Relaxed structures: SnSSe

Biaxial strain was applied to SnSSe in the (0001) plane. Positive strain is tensile. The atoms and the rest of the lattice relaxed, so that the only stress is the imposed one.

SnSSe (P3m1), relaxed in PBE+D3(BJ) (Quantum ESPRESSO):
{"group": "P3m1", "cell": {"a": 3.753, "c": 5.891}, "sites": [["S", "1a", 0, 0, 0.7433], ["Se", "1c", "2/3", "1/3", 0.2649], ["Sn", "1b", "1/3", "2/3", 0.9918]]}

SnSSe (P3m1), +1% biaxial strain in the (0001) plane, relaxed in PBE+D3(BJ) (Quantum ESPRESSO):
{"group": "P3m1", "cell": {"a": 3.791, "c": 5.828}, "sites": [["S", "1a", 0, 0, 0.7427], ["Se", "1c", "2/3", "1/3", 0.2656], ["Sn", "1b", "1/3", "2/3", 0.9918]]}

SnSSe (P3m1), +1% biaxial strain in the (0001) plane, relaxed in PBEsol+D3(BJ) (GPAW):
{"group": "P3m1", "cell": {"a": 3.742, "c": 5.603}, "sites": [["S", "1a", 0, 0, 0.7336], ["Se", "1c", "2/3", "1/3", 0.2747], ["Sn", "1b", "1/3", "2/3", 0.9917]]}

SnSSe (P3m1), +1% biaxial strain in the (0001) plane, relaxed in r2SCAN+D3(BJ) (VASP):
{"group": "P3m1", "cell": {"a": 3.78, "c": 6.027}, "sites": [["S", "1a", 0, 0, 0.7542], ["Se", "1c", "2/3", "1/3", 0.2538], ["Sn", "1b", "1/3", "2/3", 0.992]]}

SnSSe (P3m1), +1% biaxial strain in the (0001) plane, relaxed in LDA (SIESTA):
{"group": "P3m1", "cell": {"a": 3.796, "c": 5.543}, "sites": [["S", "1a", 0, 0, 0.7297], ["Se", "1c", "2/3", "1/3", 0.2788], ["Sn", "1b", "1/3", "2/3", 0.9915]]}

SnSSe (P3m1), +2% biaxial strain in the (0001) plane, relaxed in PBE+D3(BJ) (Quantum ESPRESSO):
{"group": "P3m1", "cell": {"a": 3.828, "c": 5.765}, "sites": [["S", "1a", 0, 0, 0.742], ["Se", "1c", "2/3", "1/3", 0.2662], ["Sn", "1b", "1/3", "2/3", 0.9917]]}

SnSSe (P3m1), +2% biaxial strain in the (0001) plane, relaxed in PBEsol+D3(BJ) (GPAW):
{"group": "P3m1", "cell": {"a": 3.779, "c": 5.531}, "sites": [["S", "1a", 0, 0, 0.7325], ["Se", "1c", "2/3", "1/3", 0.2758], ["Sn", "1b", "1/3", "2/3", 0.9917]]}

SnSSe (P3m1), +2% biaxial strain in the (0001) plane, relaxed in r2SCAN+D3(BJ) (VASP):
{"group": "P3m1", "cell": {"a": 3.817, "c": 5.971}, "sites": [["S", "1a", 0, 0, 0.754], ["Se", "1c", "2/3", "1/3", 0.254], ["Sn", "1b", "1/3", "2/3", 0.992]]}

SnSSe (P3m1), +2% biaxial strain in the (0001) plane, relaxed in LDA (SIESTA):
{"group": "P3m1", "cell": {"a": 3.834, "c": 5.458}, "sites": [["S", "1a", 0, 0, 0.7278], ["Se", "1c", "2/3", "1/3", 0.2807], ["Sn", "1b", "1/3", "2/3", 0.9915]]}

SnSSe (P3m1), +3% biaxial strain in the (0001) plane, relaxed in PBE+D3(BJ) (Quantum ESPRESSO):
{"group": "P3m1", "cell": {"a": 3.866, "c": 5.69}, "sites": [["S", "1a", 0, 0, 0.741], ["Se", "1c", "2/3", "1/3", 0.2673], ["Sn", "1b", "1/3", "2/3", 0.9917]]}

SnSSe (P3m1), +3% biaxial strain in the (0001) plane, relaxed in PBEsol+D3(BJ) (GPAW):
{"group": "P3m1", "cell": {"a": 3.816, "c": 5.452}, "sites": [["S", "1a", 0, 0, 0.7311], ["Se", "1c", "2/3", "1/3", 0.2772], ["Sn", "1b", "1/3", "2/3", 0.9917]]}

SnSSe (P3m1), +3% biaxial strain in the (0001) plane, relaxed in r2SCAN+D3(BJ) (VASP):
{"group": "P3m1", "cell": {"a": 3.855, "c": 5.909}, "sites": [["S", "1a", 0, 0, 0.7537], ["Se", "1c", "2/3", "1/3", 0.2544], ["Sn", "1b", "1/3", "2/3", 0.9919]]}

SnSSe (P3m1), +3% biaxial strain in the (0001) plane, relaxed in LDA (SIESTA):
{"group": "P3m1", "cell": {"a": 3.871, "c": 5.366}, "sites": [["S", "1a", 0, 0, 0.7256], ["Se", "1c", "2/3", "1/3", 0.283], ["Sn", "1b", "1/3", "2/3", 0.9913]]}

SnSSe (P3m1), +3% biaxial strain in the (0001) plane, other dimensions held, relaxed in PBE+D3(BJ) (Quantum ESPRESSO):
{"group": "P3m1", "cell": {"a": 3.866, "c": 5.891}, "sites": [["S", "1a", 0, 0, 0.7489], ["Se", "1c", "2/3", "1/3", 0.2593], ["Sn", "1b", "1/3", "2/3", 0.9919]]}

SnSSe (P3m1), +3% biaxial strain in the (0001) plane, other dimensions held, relaxed in PBEsol+D3(BJ) (GPAW):
{"group": "P3m1", "cell": {"a": 3.816, "c": 5.669}, "sites": [["S", "1a", 0, 0, 0.74], ["Se", "1c", "2/3", "1/3", 0.2681], ["Sn", "1b", "1/3", "2/3", 0.9918]]}

SnSSe (P3m1), +3% biaxial strain in the (0001) plane, other dimensions held, relaxed in r2SCAN+D3(BJ) (VASP):
{"group": "P3m1", "cell": {"a": 3.855, "c": 6.079}, "sites": [["S", "1a", 0, 0, 0.7599], ["Se", "1c", "2/3", "1/3", 0.248], ["Sn", "1b", "1/3", "2/3", 0.9921]]}

SnSSe (P3m1), +3% biaxial strain in the (0001) plane, other dimensions held, relaxed in LDA (SIESTA):
{"group": "P3m1", "cell": {"a": 3.871, "c": 5.62}, "sites": [["S", "1a", 0, 0, 0.7362], ["Se", "1c", "2/3", "1/3", 0.2721], ["Sn", "1b", "1/3", "2/3", 0.9917]]}
